Y2SnS (R-3m)

Y2SnS was built from Sc2GeS (R-3m) by replacing Sc by Y, then replacing Ge by Sn.

How was it computed?
Structure relaxed by PBEsol in our DFT code. Relaxed separately: the hybrid HSE06 (our DFT code), the machine-learned potential PET-OMAD-S and the hybrid HSEsol (our DFT code).

Computing times, on virtual CPUs of a shared AMD EPYC server
Method | k-points | One run
PBEsol (our DFT code) | 11×11×11 | 28 s on 1 CPU
HSE06 (our DFT code) | 9×9×9 | 59 s on 6 CPUs
HSEsol (our DFT code) | 9×9×9 | 48 s on 6 CPUs
PET-OMAD-S | n/a | under 1 s on 1 CPU
One run is the wall time to compute the 4-atom cell from scratch, at fixed geometry with those k-points, plus any analysis of its bands, orbitals and charges, which differs between methods.

The formation energy's elemental references include the S8 molecule. The Fermi velocity is from interpolated bands, which at times puts it 10 to 20% too low. HSE06 tends to make a metal's bands too wide and its moments too large, so a GGA is often nearer to measurement. HSEsol tends to make a metal's bands too wide and its moments too large, so a GGA is often nearer to measurement. HSEsol is HSE06's screened hybrid on PBEsol in place of PBE. The density of states is a broadened average over interpolated bands, and can be 20% or more from the value at the Fermi level itself.

Where are the atoms?
The crystal is trigonal, R-3m (No. 166, hexagonal axes), with a = 3.817 Å, c = 22.760 Å. Its sites are S 3b (0, 0, 1/2); Y 6c (0, 0, 0.2356); Sn 3a (0, 0, 0).

What is known of its stability?
At 0 K, PBEsol finds no imaginary vibration at the zone centre, though HSE06 finds almost no stiffness against one strain.

What does the calculation predict?
Property | PBEsol | HSE06 | PET-OMAD-S | HSEsol
Formation energy (eV/atom) | −1.427 | −1.458 | −1.443 | n/a
Volume per atom (Å³) | 23.93 | 24.67 | 23.83 | 23.97
Bulk modulus (GPa) | 79 | n/a | 76 | 77
Density of states at E_F (states/eV per atom) | 0.61 | 0.61 | n/a | 0.57
Shear modulus (GPa) | 25 | n/a | 28 | 18
Debye temperature from elasticity (K) | 242 | n/a | 256 | 206
Highest phonon at Γ (cm⁻¹) | 320 | 309 | 307 | 324
Mean Fermi velocity (10⁵ m/s) | 4.4 | 4.1 | n/a | 4.5

It has no band gap in PBEsol, and the states at the Fermi level are mainly Y d and Sn p. It has none in HSE06 or HSEsol either. r2SCAN in our DFT code has no result, as it relaxes the crystal to another structure. mBEEF in the program VASP has no result, as it relaxes the crystal to another structure.